Monoclinic CuWSe4 from first principles

This crystal was derived from SnMoS4 (P2/m; itself made from SnS2 by substitution) by replacing S by Se, then replacing Mo by W, then replacing Sn by Pb, then replacing Pb by Cu.

How was it computed?
rev-vdW-DF2: plane-wave DFT (VASP), gave the structure

Computing times, on virtual CPUs of a shared server
Method | k-points | One run
rev-vdW-DF2 (VASP) | 7×11×5 | not given
rSCAN (GPAW) | 7×11×5 | 3.9 min on 4 CPUs
One run is the wall time to compute the 6-atom cell from scratch, at fixed geometry with those k-points, plus any analysis of its bands, orbitals and charges, which differs between methods.

A machine-learned potential finds that this structure, once disturbed, distorts and gains at least 36 meV per atom. The density of states is a broadened average over interpolated bands, and can be 20% or more from the value at the Fermi level itself.

Where are the atoms?
data_CuWSe4
_symmetry_space_group_name_H-M 'P2/m'
_symmetry_Int_Tables_number 10
_cell_length_a 5.485
_cell_length_b 3.44
_cell_length_c 6.69
_cell_angle_alpha 90
_cell_angle_beta 91.68
_cell_angle_gamma 90
loop_
_atom_site_label
_atom_site_fract_x
_atom_site_fract_y
_atom_site_fract_z
Se1 0.7731 0.5 0.164
Se2 0.2965 0 0.3706
W1 0 0.5 0.5
Cu1 0 0 0

What does the calculation predict?
Method | Formation energy (eV/atom) | Volume per atom (Å³) | Density of states at E_F (states/eV per atom)
rev-vdW-DF2 | −0.147 | 21.03 | 0.48

It has no band gap in rev-vdW-DF2, and the states at the Fermi level are mainly Se p and W d.